Computed properties of Hf3BSe3 (P21/m)

The starting structure is a calculated one from the Alexandria database (agm005959160).

The geometry is from r2SCAN (our DFT code, 500 eV cutoff) under symmetry constraints. Single-point runs followed with the hybrid HSE06 (our DFT code). Values from PBEsol (our DFT code) follow a separate relaxation.

Computing times, on virtual CPUs of a shared AMD EPYC server
Method | k-points | One run
r2SCAN (our DFT code) | 4×8×3 | 92 s on 2 CPUs
r2SCAN (VASP) | 4×8×3 | not given
PBEsol (our DFT code) | 4×8×3 | 96 s on 1 CPU
HSE06 (our DFT code) | 4×8×3 | 3.8 min on 8 CPUs
One run is the wall time to compute the 14-atom cell from scratch, at fixed geometry with those k-points, plus any analysis of its bands, orbitals and charges, which differs between methods.

HSE06 tends to make a metal's bands too wide and its moments too large, so a GGA is often nearer to measurement. The density of states is a broadened average over interpolated bands, and can be 20% or more from the value at the Fermi level itself.

The crystal is monoclinic (P21/m). Its primitive cell in POSCAR format:
Hf3BSe3
1.0
7.4935 0 -0.0186
0 3.6097 0
-0.0876 0 10.4083
B Se Hf
2 6 6
Direct
0.1197 0.75 0.6224
0.8803 0.25 0.3776
0.137 0.75 0.1254
0.863 0.25 0.8746
0.6196 0.75 0.6315
0.3804 0.25 0.3685
0.6254 0.75 0.1258
0.3746 0.25 0.8742
0.101 0.75 0.389
0.899 0.25 0.611
0.1209 0.75 0.8489
0.8791 0.25 0.1511
0.6704 0.75 0.3772
0.3296 0.25 0.6228

At 0 K, PBEsol finds no imaginary vibration at the zone centre.

Formation energy (eV/atom): r2SCAN gives −1.341, PBEsol gives −1.202
Volume per atom (Å³): r2SCAN gives 20.11, PBEsol gives 19.29
Bulk modulus (GPa): PBEsol gives 84
Density of states within 0.4 eV of E_F (states/eV per atom): r2SCAN gives 0.23, HSE06 gives 0.19, PBEsol gives 0.25
Shear modulus (GPa): PBEsol gives 61
Debye temperature from elasticity (K): PBEsol gives 310

It has no band gap in r2SCAN, and the states at the Fermi level are mainly Hf d. It has none in HSE06 either.